Computed properties of Ti2V3Mn (R-3m)

Ti2V3Mn was derived from Ta2V3Ni (R-3m) by replacing Ta by Ti, then replacing Ni by Mn.

How was it computed?
The DFT code relaxed the cell in r2SCAN, with the DFT code's soft PAW datasets, plane waves to 500 eV, Gaussian smearing of 0.1 eV. A copy was also relaxed with the hybrid HSE06, PBEsol and the machine-learned potential MACE-MPA-0.

Computing times, on virtual CPUs of a shared Intel Xeon server
Method | k-points | One run
r2SCAN | 10×10×10 | 68 s on 1 CPU
PBEsol | 10×10×10 | 51 s on 1 CPU
r2SCAN (second run) | 10×10×10 | 54 s on 1 CPU
HSE12 | 8×8×8 | 56 s on 6 CPUs
HSE06 | 8×8×8 | 55 s on 6 CPUs
MACE-MPA-0 | n/a | under 1 s on 1 CPU
One run is the wall time to compute the 6-atom cell from scratch, at fixed geometry with those k-points, plus any analysis of its bands, orbitals and charges, which differs between methods.

The properties listed below are for a state with no moment on Mn. The formation energy's elemental references include antiferromagnetic fcc Mn. HSE06 tends to make a metal's bands too wide and its moments too large, so a GGA is often nearer to measurement. The density of states is a broadened average over interpolated bands, and can be 20% or more from the value at the Fermi level itself.

Where are the atoms?
The crystal is trigonal, R-3m (No. 166, hexagonal axes), with a = 5.099 Å, c = 11.306 Å. Its sites are V 9d (0, 1/2, 1/2); Mn 3a (0, 0, 0); Ti 6c (0, 0, 0.3741).

What does the calculation predict?
Property | r2SCAN | HSE06 | PBEsol | MACE-MPA-0
Formation energy (eV/atom) | −0.055 | 0.153 | −0.128 | −0.130
Volume per atom (Å³) | 14.14 | 13.93 | 13.81 | 14.39
Bulk modulus (GPa) | n/a | n/a | 181 | 155
Density of states at E_F (states/eV per atom) | 1.19 | 0.83 | 1.28 | n/a
Shear modulus (GPa) | n/a | n/a | 50 | 63
Debye temperature from elasticity (K) | n/a | n/a | 403 | 452
Highest phonon at Γ (cm⁻¹) | 374 | 358 | 388 | 221

It has no band gap in r2SCAN, and the states at the Fermi level are mainly V d and Ti d. It has none in HSE12 or HSE06 either.

What is known of its stability?
At 0 K, r2SCAN finds no imaginary vibration at the zone centre.